Relaxed structures: PtO2

Sheets with different numbers of (0001) layers were taken from layered PtO2, stacked as in the bulk. Each sheet stands free in vacuum, and its atoms and in-plane lattice relaxed.

PtO2 (P63mc), relaxed in PBE+D3(BJ) (VASP):
{"group": "P6_3mc", "cell": {"a": 3.145, "c": 8.442}, "sites": [["O", "2a", 0, 0, 0.1114], ["O", "2b", "1/3", "2/3", 0.3886], ["Pt", "2b", "1/3", "2/3", 0]]}

A sheet of PtO2 (P63mc), 1 layer, relaxed in PBE+D3(BJ) (VASP):
3
Lattice="3.1392 0 0 -1.5696 2.7187 0 0 0 14.8812" pbc="T T F"
O 1.57 0.906 6.488
Pt 0 1.812 7.44
O 0 0 8.392

A sheet of PtO2 (P63mc), 2 layers, relaxed in PBE+D3(BJ) (VASP):
6
Lattice="3.1412 0 0 -1.5706 2.7204 0 0 0 19.102" pbc="T T F"
O 1.571 0.907 6.458
Pt 0 1.814 7.409
O 0 0 8.355
O 0 1.814 10.749
Pt 1.571 0.907 11.692
O 0 0 12.643

A sheet of PtO2 (P63mc), 4 layers, relaxed in PBE+D3(BJ) (VASP):
12
Lattice="3.1426 0 0 -1.5713 2.7216 0 0 0 27.5436" pbc="T T F"
O 1.571 0.907 6.429
Pt 0 1.814 7.38
O 0 0 8.324
O 0 1.814 10.704
Pt 1.571 0.907 11.647
O 0 0 12.59
O 1.571 0.907 14.956
Pt 0 1.814 15.898
O 0 0 16.842
O 0 1.814 19.219
Pt 1.571 0.907 20.161
O 0 0 21.11
